Relaxed structures: Y4Ag3Zn

Films of Y4Ag3Zn with (110) faces were cut to different thicknesses. Each has the bulk's composition, and bare surfaces. The in-plane lattice was held at the bulk's, and all atoms relaxed.

The (110) surface of Y4Ag3Zn (P4/mmm), 5.0 Å film, relaxed in r2SCAN:
16
Lattice="14.3771 0 0 0 5.1141 0 0 0 15.5151" pbc="T T F"
Y 1.762 2.557 6.463
Y 5.443 2.557 6.51
Y 8.934 2.557 6.51
Y 12.616 2.557 6.463
Zn 7.189 0 6.597
Ag 0 0 6.682
Ag 3.583 0 6.761
Ag 10.794 0 6.761
Ag 0 2.557 8.833
Ag 3.583 2.557 8.754
Ag 10.794 2.557 8.754
Zn 7.189 2.557 8.918
Y 5.443 0 9.005
Y 8.934 0 9.005
Y 1.762 0 9.052
Y 12.616 0 9.052

The (110) surface of Y4Ag3Zn (P4/mmm), 5.0 Å film, relaxed in PBEsol:
16
Lattice="14.1989 0 0 0 5.0545 0 0 0 15.5151" pbc="T T F"
Y 1.753 2.527 6.465
Y 5.372 2.527 6.511
Y 8.827 2.527 6.511
Y 12.446 2.527 6.465
Zn 7.099 0 6.628
Ag 0 0 6.721
Ag 3.543 0 6.772
Ag 10.656 0 6.772
Ag 3.543 2.527 8.743
Ag 10.656 2.527 8.743
Ag 0 2.527 8.794
Zn 7.099 2.527 8.887
Y 5.372 0 9.004
Y 8.827 0 9.004
Y 1.753 0 9.05
Y 12.446 0 9.05

The (110) surface of Y4Ag3Zn (P4/mmm), 7.5 Å film, relaxed in r2SCAN:
24
Lattice="14.3771 0 0 0 5.1141 0 0 0 18.0302" pbc="T T F"
Zn 7.189 0 6.514
Y 1.81 2.557 6.46
Y 5.456 2.557 6.486
Y 8.921 2.557 6.486
Y 12.567 2.557 6.46
Ag 0 0 6.643
Ag 3.638 0 6.658
Ag 10.739 0 6.658
Y 1.813 0 9.015
Y 5.456 0 9.015
Y 8.921 0 9.015
Y 12.564 0 9.015
Ag 0 2.557 9.015
Ag 3.622 2.557 9.015
Zn 7.189 2.557 9.015
Ag 10.755 2.557 9.015
Ag 0 0 11.387
Ag 3.638 0 11.373
Ag 10.739 0 11.373
Zn 7.189 0 11.516
Y 5.456 2.557 11.544
Y 8.921 2.557 11.544
Y 1.81 2.557 11.571
Y 12.567 2.557 11.571

The (110) surface of Y4Ag3Zn (P4/mmm), 7.5 Å film, relaxed in PBEsol:
24
Lattice="14.1989 0 0 0 5.0545 0 0 0 18.0302" pbc="T T F"
Y 1.79 2.527 6.484
Y 5.386 2.527 6.516
Y 8.813 2.527 6.516
Y 12.409 2.527 6.484
Zn 7.099 0 6.552
Ag 0 0 6.671
Ag 3.591 0 6.682
Ag 10.607 0 6.682
Y 1.789 0 9.015
Y 5.39 0 9.015
Y 8.809 0 9.015
Y 12.41 0 9.015
Ag 0 2.527 9.015
Ag 3.577 2.527 9.015
Zn 7.099 2.527 9.015
Ag 10.622 2.527 9.015
Ag 3.591 0 11.348
Ag 10.607 0 11.348
Ag 0 0 11.359
Zn 7.099 0 11.478
Y 1.79 2.527 11.546
Y 5.386 2.527 11.514
Y 8.813 2.527 11.514
Y 12.409 2.527 11.546

The (110) surface of Y4Ag3Zn (P4/mmm), 10.1 Å film, relaxed in r2SCAN:
32
Lattice="14.3771 0 0 0 5.1141 0 0 0 20.5453" pbc="T T F"
Y 1.808 2.557 6.395
Y 12.57 2.557 6.395
Y 5.445 2.557 6.461
Y 8.932 2.557 6.461
Ag 0 0 6.647
Zn 7.189 0 6.555
Ag 3.633 0 6.668
Ag 10.744 0 6.668
Ag 0 2.557 8.835
Ag 3.616 2.557 8.851
Ag 10.761 2.557 8.851
Y 1.808 0 9.03
Y 5.449 0 9.04
Y 8.928 0 9.04
Y 12.569 0 9.03
Zn 7.189 2.557 8.96
Y 1.808 2.557 11.515
Y 5.449 2.557 11.505
Y 8.928 2.557 11.505
Y 12.569 2.557 11.515
Zn 7.189 0 11.585
Ag 0 0 11.71
Ag 3.616 0 11.694
Ag 10.761 0 11.694
Ag 0 2.557 13.898
Ag 3.633 2.557 13.877
Ag 10.744 2.557 13.877
Zn 7.189 2.557 13.991
Y 5.445 0 14.084
Y 8.932 0 14.084
Y 1.808 0 14.151
Y 12.57 0 14.151

The (110) surface of Y4Ag3Zn (P4/mmm), 10.1 Å film, relaxed in PBEsol:
32
Lattice="14.1989 0 0 0 5.0545 0 0 0 20.5453" pbc="T T F"
Y 1.789 2.527 6.424
Y 12.41 2.527 6.424
Y 5.371 2.527 6.495
Y 8.827 2.527 6.495
Zn 7.099 0 6.62
Ag 0 0 6.7
Ag 3.585 0 6.718
Ag 10.614 0 6.718
Ag 0 2.527 8.828
Ag 3.571 2.527 8.852
Ag 10.628 2.527 8.852
Zn 7.099 2.527 8.955
Y 1.782 0 9.056
Y 5.38 0 9.066
Y 8.818 0 9.066
Y 12.417 0 9.056
Y 1.782 2.527 11.489
Y 5.38 2.527 11.48
Y 8.818 2.527 11.48
Y 12.417 2.527 11.489
Zn 7.099 0 11.59
Ag 0 0 11.717
Ag 3.571 0 11.693
Ag 10.628 0 11.693
Ag 0 2.527 13.845
Ag 3.585 2.527 13.828
Ag 10.614 2.527 13.828
Zn 7.099 2.527 13.925
Y 5.371 0 14.05
Y 8.827 0 14.05
Y 1.789 0 14.121
Y 12.41 0 14.121

The (110) surface of Y4Ag3Zn (P4/mmm), 12.6 Å film, relaxed in r2SCAN:
40
Lattice="14.3771 0 0 0 5.1141 0 0 0 23.0604" pbc="T T F"
Y 1.81 2.557 6.395
Y 5.448 2.557 6.431
Y 8.929 2.557 6.431
Y 12.567 2.557 6.395
Zn 7.189 0 6.512
Ag 0 0 6.609
Ag 3.633 0 6.63
Ag 10.744 0 6.63
Ag 0 2.557 8.897
Ag 3.636 2.557 8.894
Zn 7.189 2.557 8.941
Ag 10.741 2.557 8.894
Y 1.816 0 9
Y 5.448 0 9.008
Y 8.93 0 9.008
Y 12.561 0 9
Ag 0 0 11.53
Ag 3.642 0 11.53
Zn 7.189 0 11.53
Ag 10.736 0 11.53
Y 1.821 2.557 11.53
Y 5.458 2.557 11.53
Y 8.919 2.557 11.53
Y 12.556 2.557 11.53
Y 1.816 0 14.061
Y 5.448 0 14.053
Y 8.93 0 14.053
Y 12.561 0 14.061
Zn 7.189 2.557 14.12
Ag 0 2.557 14.163
Ag 3.636 2.557 14.166
Ag 10.741 2.557 14.166
Ag 3.633 0 16.43
Ag 10.744 0 16.43
Ag 0 0 16.451
Zn 7.189 0 16.548
Y 5.448 2.557 16.63
Y 8.929 2.557 16.63
Y 1.81 2.557 16.666
Y 12.567 2.557 16.666

The (110) surface of Y4Ag3Zn (P4/mmm), 12.6 Å film, relaxed in PBEsol:
40
Lattice="14.1989 0 0 0 5.0545 0 0 0 23.0604" pbc="T T F"
Y 1.791 2.527 6.451
Y 5.376 2.527 6.484
Y 8.823 2.527 6.484
Y 12.408 2.527 6.451
Zn 7.099 0 6.58
Ag 0 0 6.68
Ag 3.586 0 6.691
Ag 10.613 0 6.691
Ag 0 2.527 8.923
Ag 3.592 2.527 8.919
Ag 10.607 2.527 8.919
Y 1.796 0 9.04
Y 5.384 0 9.04
Y 8.815 0 9.04
Y 12.403 0 9.04
Zn 7.099 2.527 8.971
Ag 0 0 11.53
Ag 3.603 0 11.53
Zn 7.099 0 11.53
Ag 10.596 0 11.53
Y 1.8 2.527 11.53
Y 5.397 2.527 11.53
Y 8.802 2.527 11.53
Y 12.399 2.527 11.53
Y 1.796 0 14.021
Y 5.384 0 14.02
Y 8.815 0 14.02
Y 12.403 0 14.021
Ag 0 2.527 14.137
Ag 3.592 2.527 14.142
Zn 7.099 2.527 14.089
Ag 10.607 2.527 14.142
Ag 0 0 16.38
Ag 3.586 0 16.37
Ag 10.613 0 16.37
Zn 7.099 0 16.48
Y 1.791 2.527 16.609
Y 5.376 2.527 16.576
Y 8.823 2.527 16.576
Y 12.408 2.527 16.609
